Computed properties of Fe3Ni3Zn2C2 (Fmmm)

Fe3Ni3Zn2C2 was derived from Fe3ZnC (Pm-3m) by replacing 50% of the Fe by Ni in an ordered pattern.

Method
r2SCAN: meta-GGA DFT (our DFT code), gave the structure
HSE06: hybrid DFT (our DFT code), relaxed for itself
PBEsol: plane-wave DFT (our DFT code), relaxed for itself

Computing times, on virtual CPUs of a shared Intel Xeon server
Method | k-points | One run
r2SCAN (our DFT code) | 8×8×8 | 4.7 min on 2 CPUs
PBEsol (our DFT code) | 8×8×8 | 2.1 min on 2 CPUs
TM (VASP) | 8×8×8 | not given
r2SCAN+rVV10 (our DFT code) | 8×8×8 | 2.9 min on 2 CPUs
HSE06 (our DFT code) | 8×8×8 | 3 min on 16 CPUs
PBEsol+DMFT (w2dynamics) | 8×8×8 | not given
One run is the wall time to compute the 10-atom cell from scratch, at fixed geometry with those k-points, plus any analysis of its bands, orbitals and charges, which differs between methods. DMFT's k-points and times are for primitive cells, which can have fewer atoms, and one run covers its bands and all the iterations of its loop.

r2SCAN tends to overstate a metal's moments. The formation energy's elemental references include diamond-cubic C. HSE06 tends to make a metal's bands too wide and its moments too large, so a GGA is often nearer to measurement. The density of states is a broadened average over interpolated bands, and can be 20% or more from the value at the Fermi level itself. The spins were started parallel, and another order may lie lower.

Structure
The crystal is orthorhombic (Fmmm). Its primitive cell in fractional coordinates:
a, b, c = 5.352, 5.337, 5.337 Å; α, β, γ = 90°, 60.09°, 60.09°
C 0.5 0.2473 0.7473
C 0.5 0.7527 0.2527
Fe 0 0.5 0
Fe 0 0 0.5
Fe 0.5 0.5 0
Ni 0.5 0 0
Ni 0.5 0.5 0.5
Ni 0.5 0 0.5
Zn 0 0 0
Zn 0 0.5 0.5

Stability
At 0 K, r2SCAN finds no imaginary vibration at the zone centre. In r2SCAN it is unstable against its elements.

Properties
Property | Method and value
Formation energy (eV/atom) | r2SCAN gives 0.022, HSE06 gives 0.029, PBEsol gives −0.070
Spin moment per atom (μB) | r2SCAN gives 0.70, HSE06 gives 0.85, PBEsol gives 0.31
Volume per atom (Å³) | r2SCAN gives 10.81, HSE06 gives 11.12, PBEsol gives 10.26
Bulk modulus (GPa) | PBEsol gives 223
Density of states within 0.4 eV of E_F (states/eV per atom) | r2SCAN gives 0.63, HSE06 gives 0.26, PBEsol gives 0.74

It has no band gap in r2SCAN, and the states at the Fermi level are mainly Fe d and Ni d. It has none in HSE06 either. The hybrid HISS in our DFT code has no result, as its electronic state failed the program's own checks. Dynamical mean-field theory (PBEsol+DMFT in w2dynamics; U = 6.6 eV and J = 0.82 eV on Fe d; U = 8.5 eV and J = 0.93 eV on Ni d) describes the paramagnet at 600 K. Such results depend on U and J. The paramagnet is a metal whose quasiparticles are damped, so its mass enhancement is rough. It has a mass enhancement of 2.9 and unscreened d moments of up to 1.4 μB.